Relaxed structures: Mg3Zn5SSe7

Biaxial strain was applied to Mg3Zn5SSe7 in the (010) plane. Positive strain is tensile. Indices refer to the conventional cell of the ordered crystal (Pm). The atoms and the rest of the lattice relaxed, so that the only stress is the imposed one.

Mg3Zn5SSe7 (Pm), relaxed in PBE (VASP):
{"group": "Pm", "cell": {"a": 8.204, "b": 4.097, "c": 12.29, "beta": 109.45}, "sites": [["Mg", "1a", 0.0026, 0, 0.9945], ["Mg", "1a", 0.245, 0, 0.498], ["Mg", "1b", 0.6366, 0.5, 0.7546], ["S", "1b", 0.9438, 0.5, 0.8756], ["Se", "1a", 0.0586, 0, 0.6319], ["Se", "1a", 0.3205, 0, 0.1296], ["Se", "1a", 0.5666, 0, 0.622], ["Se", "1a", 0.8062, 0, 0.1223], ["Se", "1b", 0.1797, 0.5, 0.3651], ["Se", "1b", 0.4315, 0.5, 0.8775], ["Se", "1b", 0.6915, 0.5, 0.3758], ["Zn", "1a", 0.4966, 0, 0.0011], ["Zn", "1a", 0.7531, 0, 0.4996], ["Zn", "1b", 0.1185, 0.5, 0.7558], ["Zn", "1b", 0.3809, 0.5, 0.2515], ["Zn", "1b", 0.8682, 0.5, 0.2451]]}

Mg3Zn5SSe7 (Pm), -3% biaxial strain in the (010) plane, relaxed in PBE (VASP):
{"group": "Pm", "cell": {"a": 7.958, "b": 4.203, "c": 11.922, "beta": 109.46}, "sites": [["Mg", "1a", 0.0006, 0, 0.9903], ["Mg", "1a", 0.2425, 0, 0.4949], ["Mg", "1b", 0.6343, 0.5, 0.7514], ["S", "1b", 0.9442, 0.5, 0.8781], ["Se", "1a", 0.061, 0, 0.635], ["Se", "1a", 0.3203, 0, 0.1321], ["Se", "1a", 0.5669, 0, 0.6246], ["Se", "1a", 0.8089, 0, 0.1246], ["Se", "1b", 0.1809, 0.5, 0.368], ["Se", "1b", 0.4338, 0.5, 0.8804], ["Se", "1b", 0.6931, 0.5, 0.3784], ["Zn", "1a", 0.4958, 0, 0.9992], ["Zn", "1a", 0.7527, 0, 0.4975], ["Zn", "1b", 0.1184, 0.5, 0.7541], ["Zn", "1b", 0.3798, 0.5, 0.2491], ["Zn", "1b", 0.8667, 0.5, 0.2422]]}

Mg3Zn5SSe7 (Pm), -1.5% biaxial strain in the (010) plane, relaxed in PBE (VASP):
{"group": "Pm", "cell": {"a": 8.081, "b": 4.147, "c": 12.106, "beta": 109.46}, "sites": [["Mg", "1a", 0.0019, 0, 0.9927], ["Mg", "1a", 0.2436, 0, 0.4966], ["Mg", "1b", 0.6354, 0.5, 0.7532], ["S", "1b", 0.944, 0.5, 0.8767], ["Se", "1a", 0.0594, 0, 0.6332], ["Se", "1a", 0.3206, 0, 0.1307], ["Se", "1a", 0.5665, 0, 0.6233], ["Se", "1a", 0.8077, 0, 0.1235], ["Se", "1b", 0.1804, 0.5, 0.3664], ["Se", "1b", 0.4325, 0.5, 0.8788], ["Se", "1b", 0.6923, 0.5, 0.377], ["Zn", "1a", 0.4966, 0, 0.0002], ["Zn", "1a", 0.7524, 0, 0.4986], ["Zn", "1b", 0.1184, 0.5, 0.7549], ["Zn", "1b", 0.3806, 0.5, 0.2503], ["Zn", "1b", 0.8678, 0.5, 0.2438]]}

Mg3Zn5SSe7 (Pm), +1.5% biaxial strain in the (010) plane, relaxed in PBE (VASP):
{"group": "Pm", "cell": {"a": 8.327, "b": 4.053, "c": 12.475, "beta": 109.46}, "sites": [["Mg", "1a", 0.0034, 0, 0.996], ["Mg", "1a", 0.2461, 0, 0.4992], ["Mg", "1b", 0.6376, 0.5, 0.7557], ["S", "1b", 0.9437, 0.5, 0.8746], ["Se", "1a", 0.0577, 0, 0.6307], ["Se", "1a", 0.3204, 0, 0.1285], ["Se", "1a", 0.5666, 0, 0.6211], ["Se", "1a", 0.8054, 0, 0.1216], ["Se", "1b", 0.1793, 0.5, 0.3641], ["Se", "1b", 0.4308, 0.5, 0.8765], ["Se", "1b", 0.6907, 0.5, 0.3748], ["Zn", "1a", 0.497, 0, 0.0019], ["Zn", "1a", 0.7531, 0, 0.5005], ["Zn", "1b", 0.1185, 0.5, 0.7564], ["Zn", "1b", 0.381, 0.5, 0.2522], ["Zn", "1b", 0.8688, 0.5, 0.2463]]}

Mg3Zn5SSe7 (Pm), +3% biaxial strain in the (010) plane, relaxed in PBE (VASP):
{"group": "Pm", "cell": {"a": 8.45, "b": 4.014, "c": 12.659, "beta": 109.46}, "sites": [["Mg", "1a", 0.004, 0, 0.9971], ["Mg", "1a", 0.2469, 0, 0.5001], ["Mg", "1b", 0.6382, 0.5, 0.7564], ["S", "1b", 0.9433, 0.5, 0.8738], ["Se", "1a", 0.0568, 0, 0.6297], ["Se", "1a", 0.3205, 0, 0.1276], ["Se", "1a", 0.5665, 0, 0.6203], ["Se", "1a", 0.8049, 0, 0.1211], ["Se", "1b", 0.1792, 0.5, 0.3633], ["Se", "1b", 0.4302, 0.5, 0.8758], ["Se", "1b", 0.6901, 0.5, 0.374], ["Zn", "1a", 0.4976, 0, 0.0027], ["Zn", "1a", 0.7529, 0, 0.501], ["Zn", "1b", 0.1181, 0.5, 0.7568], ["Zn", "1b", 0.3813, 0.5, 0.2528], ["Zn", "1b", 0.8696, 0.5, 0.2473]]}

Mg3Zn5SSe7 (Pm), +3% biaxial strain in the (010) plane, other dimensions held, relaxed in PBE (VASP):
{"group": "Pm", "cell": {"a": 8.45, "b": 4.097, "c": 12.659, "beta": 109.46}, "sites": [["Mg", "1a", 0.0033, 0, 0.9958], ["Mg", "1a", 0.2463, 0, 0.4989], ["Mg", "1b", 0.6377, 0.5, 0.7554], ["S", "1b", 0.9435, 0.5, 0.8744], ["Se", "1a", 0.0574, 0, 0.6306], ["Se", "1a", 0.3205, 0, 0.1283], ["Se", "1a", 0.5668, 0, 0.6211], ["Se", "1a", 0.8055, 0, 0.122], ["Se", "1b", 0.1796, 0.5, 0.3641], ["Se", "1b", 0.431, 0.5, 0.877], ["Se", "1b", 0.6904, 0.5, 0.3748], ["Zn", "1a", 0.4974, 0, 0.0023], ["Zn", "1a", 0.7527, 0, 0.5005], ["Zn", "1b", 0.1182, 0.5, 0.7564], ["Zn", "1b", 0.3808, 0.5, 0.2519], ["Zn", "1b", 0.869, 0.5, 0.2466]]}
